LuPt3B (P4mm)

This crystal was modelled from LaPt3B (P4mm) by replacing La by Lu.

How was it computed?
Our DFT code relaxed the cell in r2SCAN, with our DFT code's soft PAW datasets, plane waves to 500 eV, Gaussian smearing of 0.1 eV. A copy was also relaxed with PBEsol (our DFT code).

Computing times, on virtual CPUs of a shared Intel Xeon server
Method | k-points | One run
r2SCAN (our DFT code) | 10×10×8 | 2.7 min on 1 CPU
PBEsol (our DFT code) | 10×10×8 | 1.8 min on 1 CPU
r2SCAN+D3(BJ)-ATM (our DFT code) | 10×10×8 | 82 s on 1 CPU
HSE06 (our DFT code) | 8×8×7 | 2.3 min on 4 CPUs
One run is the wall time to compute the 5-atom cell from scratch, at fixed geometry with those k-points, plus any analysis of its bands, orbitals and charges, which differs between methods.

The plasma energy is the unscreened one, from the bands' slopes on the Fermi surface, which was sampled on a fine grid of its own, and not on the k-mesh. It is not the plasmon's energy, which is shifted by transitions between bands. Among metals that have been measured, Drude fits to optical data mostly come within 10% of such values for simple and noble metals. They are up to about 40% lower for transition metals and their compounds, and lower still for strongly correlated ones. The mean over directions is a root mean square. Spin-orbit coupling can matter with Pt: in tests on metals with 5d elements, it lowered the plasma energy by 5% typically and 17% at most. The product ρλ of resistivity and mean free path follows from the Fermi surface alone, which was sampled on a fine grid of its own, and not on the k-mesh. It assumes one mean free path λ for all electrons, and gives neither ρ nor λ by itself. The smaller it is, the less resistivity a thin film's or wire's surfaces add. As a guide to real films it is rough: among metals that have been measured, fits to resistivity against thickness match it for some, and are larger for most, at times tenfold. The mean over directions is a harmonic one. Spin-orbit coupling can matter with Pt: in tests on W and Pt, it raised ρλ by 10 to 25%.

Where are the atoms?
The crystal is tetragonal (P4mm). Its primitive cell in POSCAR format:
LuPt3B
1.0
3.922 0 0
0 3.922 0
0 0 5.0342
B Lu Pt
1 1 3
Direct
0.5 0.5 0.7091
0 0 0.985
0.5 0.5 0.114
0.5 0 0.5145
0 0.5 0.5145

What does the calculation predict?
Method | Formation energy (eV/atom) | Volume per atom (Å³) | Drude plasma energy (mean over directions), in eV | Resistivity times mean free path, ρλ (mean over directions), in 10⁻¹⁶ Ω m²
r2SCAN | −0.983 | 15.49 | 4.57 | 21.3
PBEsol | −0.900 | 15.23 | 4.46 | 21.1

It has no band gap in r2SCAN. It has none in HSE06 either.

What is known of its stability?
At 0 K, PBEsol in the program VASP finds no imaginary vibration at the zone centre, though the machine-learned potential PET-OMAD-S finds it unstable, with imaginary vibration in a supercell of 40 atoms (down to 28i cm⁻¹).